Computed properties of Ta2NbSi3C6 (P3m1)

This crystal was built from TaSiC2 (P3m1; itself made from SiC by substitution) by replacing 33.3% of the Ta by V in an ordered pattern, then replacing V by Nb.

How was it computed?
Structure relaxed by PBE in a DFT program. Relaxed separately: the machine-learned potential PET-OMAD-S.

Computing times, on virtual CPUs of a shared Intel Xeon (Granite Rapids) server
Method | k-points | One run
PBE | 11×11×2 | 53 s on 1 CPU
r2SCAN+D3(BJ)+SOC | 11×11×2 | 7.2 min on 1 CPU
PET-OMAD-S | n/a | under 1 s on 1 CPU
One run is the wall time to compute the 12-atom cell from scratch, at fixed geometry with those k-points, plus any analysis of its bands, orbitals and charges, which differs between methods.

The density of states is a broadened average over interpolated bands, and can be 20% or more from the value at the Fermi level itself. The formation energy's elemental references include diamond-cubic C.

Where are the atoms?
The crystal is trigonal, P3m1 (No. 156), with a = 3.232 Å, c = 16.448 Å. Its sites are C 1a (0, 0, 0.8783), 1a (0, 0, 0.3936), 1b (1/3, 2/3, 0.6960), 1c (2/3, 1/3, 0.2128), 1c (2/3, 1/3, 0.5440), 1b (1/3, 2/3, 0.0264); Si 1c (2/3, 1/3, 0.6619), 1a (0, 0, 0.5083), 1a (0, 0, 0.9980); Nb 1b (1/3, 2/3, 0.8274); Ta 1c (2/3, 1/3, 0.3385), 1b (1/3, 2/3, 0.1609).

What does the calculation predict?
Property | Method and value
Formation energy (eV/atom) | PBE gives 0.019, PET-OMAD-S gives 0.040
Volume per atom (Å³) | PBE gives 12.40, PET-OMAD-S gives 12.21
Bulk modulus (GPa) | PET-OMAD-S gives 203
Density of states within 0.4 eV of E_F (states/eV per atom) | PBE gives 0.33

It has no band gap in PBE, and the states at the Fermi level are mainly Ta d and Nb d.

What is known of its stability?
At 0 K, PET-OMAD-S finds no imaginary vibration in a supercell of 48 atoms.